Relaxed structures: MgSnO2

In MgSnO2, every Sn atom was replaced by Cu, Ge or Pb. Each began in the structure of MgSnO2, and the atoms and the lattice relaxed within its symmetry.

MgSnO2 (P4mm), unstable to distortion according to a learned potential, relaxed in rev-vdW-DF2 (VASP):
{"group": "P4mm", "cell": {"a": 3.92, "c": 12.878}, "sites": [["Mg", "1a", 0, 0, 0.3641], ["Mg", "1b", 0.5, 0.5, 0.3333], ["Mg", "1b", 0.5, 0.5, 0.6007], ["O", "2c", 0, 0.5, 0.0032], ["O", "2c", 0, 0.5, 0.3534], ["O", "2c", 0, 0.5, 0.634], ["Sn", "1a", 0, 0, 0.0897], ["Sn", "1a", 0, 0, 0.7185], ["Sn", "1b", 0.5, 0.5, 0.9124]]}

MgSnO2 (P4mm), unstable to distortion according to a learned potential, relaxed in LDA (SIESTA):
{"group": "P4mm", "cell": {"a": 3.875, "c": 12.159}, "sites": [["Mg", "1a", 0, 0, 0.3797], ["Mg", "1b", 0.5, 0.5, 0.324], ["Mg", "1b", 0.5, 0.5, 0.5879], ["O", "2c", 0, 0.5, 0.0059], ["O", "2c", 0, 0.5, 0.3577], ["O", "2c", 0, 0.5, 0.6283], ["Sn", "1a", 0, 0, 0.0971], ["Sn", "1a", 0, 0, 0.7183], ["Sn", "1b", 0.5, 0.5, 0.9092]]}

MgCuO2 (P4mm), unstable to distortion according to a learned potential, relaxed in rev-vdW-DF2 (VASP):
{"group": "P4mm", "cell": {"a": 3.897, "c": 10.354}, "sites": [["Cu", "1a", 0, 0, 0.0216], ["Cu", "1a", 0, 0, 0.6962], ["Cu", "1b", 0.5, 0.5, 0.9721], ["Mg", "1a", 0, 0, 0.3565], ["Mg", "1b", 0.5, 0.5, 0.3016], ["Mg", "1b", 0.5, 0.5, 0.6452], ["O", "2c", 0, 0.5, 0.3339], ["O", "2c", 0, 0.5, 0.671], ["O", "2c", 0, 0.5, 0.9985]]}

MgCuO2 (P4mm), unstable to distortion according to a learned potential, relaxed in LDA (SIESTA) (doubtful: it relaxed to a cell whose proportions differ from the given one's by over 8%):
{"group": "P4mm", "cell": {"a": 3.793, "c": 9.014}, "sites": [["Cu", "1a", 0, 0, 0.0352], ["Cu", "1a", 0, 0, 0.7185], ["Cu", "1b", 0.5, 0.5, 0.9478], ["Mg", "1a", 0, 0, 0.3868], ["Mg", "1b", 0.5, 0.5, 0.2676], ["Mg", "1b", 0.5, 0.5, 0.5972], ["O", "2c", 0, 0.5, 0.0039], ["O", "2c", 0, 0.5, 0.346], ["O", "2c", 0, 0.5, 0.6737]]}

MgGeO2 (P4mm), unstable to distortion according to a learned potential, relaxed in rev-vdW-DF2 (VASP):
{"group": "P4mm", "cell": {"a": 3.84, "c": 11.732}, "sites": [["Ge", "1a", 0, 0, 0.0817], ["Ge", "1a", 0, 0, 0.721], ["Ge", "1b", 0.5, 0.5, 0.9177], ["Mg", "1a", 0, 0, 0.3712], ["Mg", "1b", 0.5, 0.5, 0.3167], ["Mg", "1b", 0.5, 0.5, 0.6042], ["O", "2c", 0, 0.5, 0.0023], ["O", "2c", 0, 0.5, 0.3491], ["O", "2c", 0, 0.5, 0.6423]]}

MgGeO2 (P4mm), unstable to distortion according to a learned potential, relaxed in LDA (SIESTA):
{"group": "P4mm", "cell": {"a": 3.783, "c": 11.039}, "sites": [["Ge", "1a", 0, 0, 0.0888], ["Ge", "1a", 0, 0, 0.7227], ["Ge", "1b", 0.5, 0.5, 0.9121], ["Mg", "1a", 0, 0, 0.3894], ["Mg", "1b", 0.5, 0.5, 0.3061], ["Mg", "1b", 0.5, 0.5, 0.5864], ["O", "2c", 0, 0.5, 0.0044], ["O", "2c", 0, 0.5, 0.3554], ["O", "2c", 0, 0.5, 0.6376]]}

MgPbO2 (P4mm), unstable to distortion according to a learned potential, relaxed in rev-vdW-DF2 (VASP):
{"group": "P4mm", "cell": {"a": 3.985, "c": 13.356}, "sites": [["Mg", "1a", 0, 0, 0.3616], ["Mg", "1b", 0.5, 0.5, 0.3356], ["Mg", "1b", 0.5, 0.5, 0.5989], ["O", "2c", 0, 0.5, 0.0097], ["O", "2c", 0, 0.5, 0.3488], ["O", "2c", 0, 0.5, 0.6259], ["Pb", "1a", 0, 0, 0.1003], ["Pb", "1a", 0, 0, 0.716], ["Pb", "1b", 0.5, 0.5, 0.9189]]}

MgPbO2 (P4mm), unstable to distortion according to a learned potential, relaxed in LDA (SIESTA):
{"group": "P4mm", "cell": {"a": 3.948, "c": 12.435}, "sites": [["Mg", "1a", 0, 0, 0.3774], ["Mg", "1b", 0.5, 0.5, 0.3263], ["Mg", "1b", 0.5, 0.5, 0.5878], ["O", "2c", 0, 0.5, 0.0132], ["O", "2c", 0, 0.5, 0.3511], ["O", "2c", 0, 0.5, 0.6185], ["Pb", "1a", 0, 0, 0.1108], ["Pb", "1a", 0, 0, 0.716], ["Pb", "1b", 0.5, 0.5, 0.9162]]}

MgCuO2 (P4mm), held on the lattice of MgSnO2, relaxed in rev-vdW-DF2 (VASP):
{"group": "P4mm", "cell": {"a": 3.92, "c": 12.882}, "sites": [["Cu", "1a", 0, 0, 0.0549], ["Cu", "1a", 0, 0, 0.6449], ["Cu", "1b", 0.5, 0.5, 0.0177], ["Mg", "1a", 0, 0, 0.3382], ["Mg", "1b", 0.5, 0.5, 0.3133], ["Mg", "1b", 0.5, 0.5, 0.6301], ["O", "2c", 0, 0.5, 0.036], ["O", "2c", 0, 0.5, 0.3275], ["O", "2c", 0, 0.5, 0.6369]]}

MgCuO2 (P4mm), held on the lattice of MgSnO2, relaxed in LDA (SIESTA):
{"group": "P4mm", "cell": {"a": 3.875, "c": 12.16}, "sites": [["Cu", "1a", 0, 0, 0.0904], ["Cu", "1a", 0, 0, 0.6233], ["Cu", "1b", 0.5, 0.5, 0.0443], ["Mg", "1a", 0, 0, 0.3606], ["Mg", "1b", 0.5, 0.5, 0.297], ["Mg", "1b", 0.5, 0.5, 0.5752], ["O", "2c", 0, 0.5, 0.0673], ["O", "2c", 0, 0.5, 0.3344], ["O", "2c", 0, 0.5, 0.6029]]}
